Relaxed structures: NbNi2Sn

One point defect at a time was put into NbNi2Sn: Ni vacancy; Nb vacancy; Sn-on-Nb antisite. The perfect cell has 32 atoms. Its lattice was held, and the atoms relaxed.

A neutral Ni vacancy in NbNi2Sn (Fm-3m), 32-atom cell, relaxed in r2SCAN:
{"group": "F-43m", "cell": {"a": 12.298}, "sites": [["Nb", "16e", 0.1247, 0.1247, 0.3753], ["Nb", "16e", 0.1253, 0.1253, 0.8747], ["Ni", "4b", 0, 0, 0.5], ["Ni", "4c", 0.25, 0.25, 0.25], ["Ni", "4d", 0.25, 0.25, 0.75], ["Ni", "24f", 0, 0, 0.2459], ["Ni", "24g", 0.0066, 0.25, 0.25], ["Sn", "16e", 0.1219, 0.1219, 0.1219], ["Sn", "16e", 0.1255, 0.1255, 0.6255]]}

A neutral Ni vacancy in NbNi2Sn (Fm-3m), 32-atom cell, relaxed in PBEsol:
{"group": "F-43m", "cell": {"a": 12.238}, "sites": [["Nb", "16e", 0.1248, 0.1248, 0.3752], ["Nb", "16e", 0.1265, 0.1265, 0.8735], ["Ni", "4b", 0, 0, 0.5], ["Ni", "4c", 0.25, 0.25, 0.25], ["Ni", "4d", 0.25, 0.25, 0.75], ["Ni", "24f", 0, 0, 0.2478], ["Ni", "24g", 0.0107, 0.25, 0.25], ["Sn", "16e", 0.1199, 0.3801, 0.3801], ["Sn", "16e", 0.1257, 0.1257, 0.6257]]}

A neutral Ni vacancy in NbNi2Sn (Fm-3m), 32-atom cell, relaxed in r2SCAN+rVV10:
{"group": "F-43m", "cell": {"a": 12.259}, "sites": [["Nb", "16e", 0.1246, 0.1246, 0.3754], ["Nb", "16e", 0.1249, 0.1249, 0.8751], ["Ni", "4b", 0, 0, 0.5], ["Ni", "4c", 0.25, 0.25, 0.25], ["Ni", "4d", 0.25, 0.25, 0.75], ["Ni", "24f", 0, 0, 0.2462], ["Ni", "24g", 0.006, 0.25, 0.25], ["Sn", "16e", 0.122, 0.122, 0.122], ["Sn", "16e", 0.1256, 0.1256, 0.6256]]}

A neutral Nb vacancy in NbNi2Sn (Fm-3m), 32-atom cell, relaxed in r2SCAN:
{"group": "Fm-3m", "cell": {"a": 12.298}, "sites": [["Nb", "4a", 0, 0, 0], ["Nb", "24d", 0, 0.25, 0.25], ["Ni", "32f", 0.1232, 0.1232, 0.1232], ["Ni", "32f", 0.1313, 0.1313, 0.3687], ["Sn", "8c", 0.25, 0.25, 0.25], ["Sn", "24e", 0, 0, 0.2595]]}

A neutral Nb vacancy in NbNi2Sn (Fm-3m), 32-atom cell, relaxed in PBEsol:
{"group": "Fm-3m", "cell": {"a": 12.238}, "sites": [["Nb", "4a", 0, 0, 0], ["Nb", "24d", 0, 0.25, 0.25], ["Ni", "32f", 0.1231, 0.1231, 0.1231], ["Ni", "32f", 0.131, 0.131, 0.369], ["Sn", "8c", 0.25, 0.25, 0.25], ["Sn", "24e", 0, 0, 0.2596]]}

A neutral Nb vacancy in NbNi2Sn (Fm-3m), 32-atom cell, relaxed in r2SCAN+rVV10:
{"group": "Fm-3m", "cell": {"a": 12.259}, "sites": [["Nb", "4a", 0, 0, 0], ["Nb", "24d", 0, 0.25, 0.25], ["Ni", "32f", 0.1232, 0.1232, 0.1232], ["Ni", "32f", 0.131, 0.131, 0.369], ["Sn", "8c", 0.25, 0.25, 0.25], ["Sn", "24e", 0, 0, 0.2595]]}

A neutral Sn-on-Nb antisite in NbNi2Sn (Fm-3m), 32-atom cell, relaxed in r2SCAN:
{"group": "Fm-3m", "cell": {"a": 12.298}, "sites": [["Nb", "4a", 0, 0, 0], ["Nb", "24d", 0, 0.25, 0.25], ["Ni", "32f", 0.125, 0.125, 0.375], ["Ni", "32f", 0.1277, 0.1277, 0.1277], ["Sn", "4b", 0, 0, 0.5], ["Sn", "8c", 0.25, 0.25, 0.25], ["Sn", "24e", 0, 0, 0.2463]]}

A neutral Sn-on-Nb antisite in NbNi2Sn (Fm-3m), 32-atom cell, relaxed in PBEsol:
{"group": "Fm-3m", "cell": {"a": 12.238}, "sites": [["Nb", "4a", 0, 0, 0], ["Nb", "24d", 0, 0.25, 0.25], ["Ni", "32f", 0.1264, 0.1264, 0.3736], ["Ni", "32f", 0.128, 0.128, 0.128], ["Sn", "4b", 0, 0, 0.5], ["Sn", "8c", 0.25, 0.25, 0.25], ["Sn", "24e", 0, 0, 0.2461]]}

A neutral Sn-on-Nb antisite in NbNi2Sn (Fm-3m), 32-atom cell, relaxed in r2SCAN+rVV10:
{"group": "Fm-3m", "cell": {"a": 12.259}, "sites": [["Nb", "4a", 0, 0, 0], ["Nb", "24d", 0, 0.25, 0.25], ["Ni", "32f", 0.1247, 0.1247, 0.3753], ["Ni", "32f", 0.1278, 0.1278, 0.1278], ["Sn", "4b", 0, 0, 0.5], ["Sn", "8c", 0.25, 0.25, 0.25], ["Sn", "24e", 0, 0, 0.2462]]}
